Relaxed structures: AlBN2

In strained AlBN2, one Al atom in 9 was replaced by Fe or Er. All runs used one cell of 36 atoms, in which the atoms and the lattice normal to the strained plane relaxed.

AlBN2 (P3m1), under -1.6% of biaxial strain in the (0001) plane, relaxed in PBEsol (VASP):
{"group": "P3m1", "cell": {"a": 2.806, "c": 4.692}, "sites": [["Al", "1a", 0, 0, 0.4993], ["B", "1b", "1/3", "2/3", 0.9839], ["N", "1a", 0, 0, 0.0966], ["N", "1b", "1/3", "2/3", 0.6602]]}

Fe substituting for Al in AlBN2 (P3m1), under -1.6% of biaxial strain in the (0001) plane, 1 in 9, spin-polarized, relaxed in PBEsol (VASP):
{"group": "R3m", "cell": {"a": 8.417, "c": 14.184}, "sites": [["Al", "3a", 0, 0, 0.1686], ["Al", "3a", 0, 0, 0.4991], ["Al", "18c", 0.0007, 0.331, 0.8327], ["B", "9b", 0.222, 0.111, 0.6592], ["B", "9b", 0.222, 0.111, 0.997], ["B", "9b", 0.2222, 0.1111, 0.3283], ["Fe", "3a", 0, 0, 0.8266], ["N", "3a", 0, 0, 0.0349], ["N", "3a", 0, 0, 0.3654], ["N", "3a", 0, 0, 0.6917], ["N", "9b", 0.2213, 0.4426, 0.2183], ["N", "9b", 0.2216, 0.1108, 0.8907], ["N", "9b", 0.2218, 0.4435, 0.8877], ["N", "18c", 0.0012, 0.3338, 0.3657]]}
